Relaxed structures: SnGe3

The amount of In in SnGe3 was varied, by putting it in place of one Sn atom in cells of 28 and 16 atoms. In each cell the atoms and the lattice relaxed.

In substituting for Sn in SnGe3 (R3m), 14.3% In, relaxed in r2SCAN (VASP):
{"group": "R3", "cell": {"a": 11.018, "c": 20.618}, "sites": [["Ge", "3a", 0, 0, 0.0672], ["Ge", "3a", 0, 0, 0.5771], ["Ge", "3a", 0, 0, 0.6965], ["Ge", "9b", 0.0469, 0.2349, 0.244], ["Ge", "9b", 0.0483, 0.2396, 0.3625], ["Ge", "9b", 0.0489, 0.2389, 0.7344], ["Ge", "9b", 0.141, 0.7135, 0.5764], ["Ge", "9b", 0.1432, 0.7148, 0.0668], ["Ge", "9b", 0.1437, 0.7137, 0.6953], ["In", "3a", 0, 0, 0.1939], ["Sn", "9b", 0.0468, 0.2392, 0.8633], ["Sn", "9b", 0.1445, 0.7169, 0.1958]]}

In substituting for Sn in SnGe3 (R3m), 14.3% In, relaxed in PBEsol (GPAW):
{"group": "R3", "cell": {"a": 11.002, "c": 20.593}, "sites": [["Ge", "3a", 0, 0, 0.0674], ["Ge", "3a", 0, 0, 0.5771], ["Ge", "3a", 0, 0, 0.6968], ["Ge", "9b", 0.0468, 0.2342, 0.2438], ["Ge", "9b", 0.0483, 0.2396, 0.3627], ["Ge", "9b", 0.049, 0.239, 0.7345], ["Ge", "9b", 0.1409, 0.7134, 0.5761], ["Ge", "9b", 0.1433, 0.7148, 0.067], ["Ge", "9b", 0.1436, 0.7136, 0.6955], ["In", "3a", 0, 0, 0.1937], ["Sn", "9b", 0.0467, 0.2393, 0.8631], ["Sn", "9b", 0.1446, 0.7171, 0.1957]]}

In substituting for Sn in SnGe3 (R3m), 25% In, relaxed in r2SCAN (VASP):
{"group": "R3m", "cell": {"a": 8.312, "c": 20.673}, "sites": [["Ge", "3a", 0, 0, 0.0039], ["Ge", "3a", 0, 0, 0.3756], ["Ge", "3a", 0, 0, 0.495], ["Ge", "9b", 0.0054, 0.5027, 0.494], ["Ge", "9b", 0.167, 0.334, 0.3375], ["Ge", "9b", 0.168, 0.336, 0.7092], ["In", "3a", 0, 0, 0.8783], ["Sn", "9b", 0.0033, 0.5017, 0.875]]}

In substituting for Sn in SnGe3 (R3m), 25% In, relaxed in PBEsol (GPAW):
{"group": "R3m", "cell": {"a": 8.297, "c": 20.65}, "sites": [["Ge", "3a", 0, 0, 0.0047], ["Ge", "3a", 0, 0, 0.1245], ["Ge", "3a", 0, 0, 0.4962], ["Ge", "9b", 0.0006, 0.5003, 0.496], ["Ge", "9b", 0.0025, 0.5012, 0.1244], ["Ge", "9b", 0.17, 0.3401, 0.3392], ["In", "3a", 0, 0, 0.6212], ["Sn", "9b", 0.1686, 0.3372, 0.9583]]}
